Crystal record: CdBe5Sb4 (P-42m)

CdBe5Sb4 was derived from CdZn5P4 (P-42m; itself made from Zn3P2 by substitution) by replacing P by Sb, then replacing Zn by Be.

How was it computed?
VASP relaxed the cell in PBEsol, with PBE PAW potentials (Be, Cd, Sb), a 450 eV cutoff, Gaussian smearing of 0.1 eV.

Computing times, on virtual CPUs of a shared server
Method | k-points | One run
PBEsol (VASP) | 5×5×5 | 90 s on 1 CPU
revTPSS (VASP) | 5×5×5 | 7.2 min on 2 CPUs
One run is the wall time to compute the 10-atom cell from scratch, at fixed geometry with those k-points, plus any analysis of its bands, orbitals and charges, which differs between methods.

A machine-learned potential finds that this structure, once disturbed, distorts and gains at least 168 meV per atom. The density of states is a broadened average over interpolated bands, and can be 20% or more from the value at the Fermi level itself. The orbitals' densities at the program's own Fermi level add up to more than the PBEsol density of states. Two such values in three are over 10% too low, and some by half. In a related crystal, the density of states at E_F still moved on a denser k-mesh.

Where are the atoms?
Tetragonal, P-42m (No. 111), with a = 6.092 Å, c = 5.546 Å
Sb 4n (0.228, 0.228, 0.255)
Be 2f (0, 1/2, 1/2), 2e (0, 1/2, 0), 1c (0, 0, 1/2)
Cd 1d (1/2, 1/2, 0)

What is known of its stability?
In PBEsol it is unstable against its elements.

What does the calculation predict?
Property | PBEsol
Formation energy (eV/atom) | 0.455
Volume per atom (Å³) | 20.58
Density of states at E_F (states/eV per atom) | 0.18

It has no band gap in PBEsol. The machine-learned potential SevenNet-0 has no result, as it relaxes the crystal to another structure.